Tetragonal YLaSb2Te2 from first principles

YLaSb2Te2 was modelled from SmLaSb2Te2 (P4mm; itself made from LaSbTe by substitution) by replacing Sm by Y.

VASP relaxed the cell in PBEsol, with PBE PAW potentials (Y_sv, Sb, Te, La), a 500 eV cutoff, Gaussian smearing of 0.1 eV. A copy was also relaxed with the machine-learned potential MACE-MPA-0.

Computing times, on virtual CPUs of a shared server
Method | k-points | One run
PBEsol (VASP) | 8×8×4 | 62 s on 6 CPUs
r2SCAN (VASP) | 8×8×4 | 13 min on 1 CPU
MACE-MPA-0 | n/a | under 1 s on 1 CPU
One run is the wall time to compute the 6-atom cell from scratch, at fixed geometry with those k-points, plus any analysis of its bands, orbitals and charges, which differs between methods.

The density of states is a broadened average over interpolated bands, and can be 20% or more from the value at the Fermi level itself. The orbitals' densities at the program's own Fermi level add up to more than the PBEsol density of states. Two such values in three are over 10% too low, and some by half.

data_YLaSb2Te2
_symmetry_space_group_name_H-M 'P4mm'
_symmetry_Int_Tables_number 99
_cell_length_a 4.289
_cell_length_b 4.289
_cell_length_c 9.339
_cell_angle_alpha 90
_cell_angle_beta 90
_cell_angle_gamma 90
loop_
_atom_site_label
_atom_site_fract_x
_atom_site_fract_y
_atom_site_fract_z
Sb1 0 0.5 0.9933
Te1 0 0 0.3827
Te2 0.5 0.5 0.6311
La1 0.5 0.5 0.2755
Y1 0 0 0.7243

Property | PBEsol | MACE-MPA-0
Formation energy (eV/atom) | −1.219 | −1.201
Volume per atom (Å³) | 28.64 | 30.22
Density of states at E_F (states/eV per atom) | 0.16 | n/a

It has no band gap in PBEsol, and the states at the Fermi level are mainly Sb p and Te p. With 11×11×5 k-points in place of 8×8×4, PBEsol gives a density of states at E_F of 0.21 states/eV per atom.

At 0 K, MACE-MPA-0 finds a vibration that is very soft or unstable.